Computed properties of Cu12Si5 (R32)

This crystal was built from Mn12Ge5 (R32) by replacing Ge by Si, then replacing Mn by Cu.

The geometry is from r2SCAN (VASP, 500 eV cutoff) under symmetry constraints. Values from PBEsol (GPAW) and the machine-learned potential PET-OMat-S follow a separate relaxation.

Computing times, on virtual CPUs of a shared Intel Xeon server
Method | k-points | One run
r2SCAN (VASP) | 6×6×6 | not given
PBEsol (GPAW) | 6×6×6 | 1.8 min on 8 CPUs
LAK (VASP) | 6×6×6 | not given
PET-OMat-S | n/a | under 1 s on 1 CPU
One run is the wall time to compute the 17-atom cell from scratch, at fixed geometry with those k-points, plus any analysis of its bands, orbitals and charges, which differs between methods.

The density of states is a broadened average over interpolated bands, and can be 20% or more from the value at the Fermi level itself.

data_Cu12Si5
_symmetry_space_group_name_H-M 'R32'
_symmetry_Int_Tables_number 155
_cell_length_a 6.875
_cell_length_b 6.875
_cell_length_c 15.037
_cell_angle_alpha 90
_cell_angle_beta 90
_cell_angle_gamma 120
loop_
_atom_site_label
_atom_site_fract_x
_atom_site_fract_y
_atom_site_fract_z
Cu1 0 0 0
Cu2 0 0 0.3906
Cu3 0 0.295 0.5
Cu4 0.3463 0.3085 0.0824
Si1 0 0 0.1632
Si2 0 0.35 0

Method | Formation energy (eV/atom) | Volume per atom (Å³) | Bulk modulus (GPa) | Density of states within 0.4 eV of E_F (states/eV per atom)
r2SCAN | 0.019 | 12.07 | n/a | 0.27
PBEsol | −0.044 | 12.07 | n/a | 0.29
PET-OMat-S | −0.015 | 12.34 | 132 | n/a

It has no band gap in r2SCAN.

At 0 K, PET-OMat-S finds no imaginary vibration at the zone centre.